Relaxed structures: Li2PdIn

A uniaxial stress strained Li2PdIn along [111]. Positive strain is tensile. The atoms and the rest of the lattice relaxed, so that the only stress is the imposed one.

Li2PdIn (F-43m), +0.75% uniaxial strain along [111], relaxed in PBEsol (Quantum ESPRESSO):
{"group": "R3m", "cell": {"a": 4.449, "c": 11.002}, "sites": [["In", "3a", 0, 0, 0.7501], ["Li", "3a", 0, 0, 0.2499], ["Li", "3a", 0, 0, 0.5007], ["Pd", "3a", 0, 0, 0.9993]]}

Li2PdIn (F-43m), +1.5% uniaxial strain along [111], relaxed in PBEsol (Quantum ESPRESSO):
{"group": "R3m", "cell": {"a": 4.442, "c": 11.084}, "sites": [["In", "3a", 0, 0, 0.7501], ["Li", "3a", 0, 0, 0.2499], ["Li", "3a", 0, 0, 0.5014], ["Pd", "3a", 0, 0, 0.9986]]}

Li2PdIn (F-43m), +2.25% uniaxial strain along [111], relaxed in PBEsol (Quantum ESPRESSO):
{"group": "R3m", "cell": {"a": 4.434, "c": 11.166}, "sites": [["In", "3a", 0, 0, 0.7502], ["Li", "3a", 0, 0, 0.2498], ["Li", "3a", 0, 0, 0.5021], ["Pd", "3a", 0, 0, 0.9979]]}

Li2PdIn (F-43m), +2.25% uniaxial strain along [111], other dimensions held, relaxed in PBEsol (Quantum ESPRESSO):
{"group": "R3m", "cell": {"a": 4.458, "c": 11.166}, "sites": [["In", "3a", 0, 0, 0.2499], ["Li", "3a", 0, 0, 0.4984], ["Li", "3a", 0, 0, 0.7501], ["Pd", "3a", 0, 0, 0.0016]]}
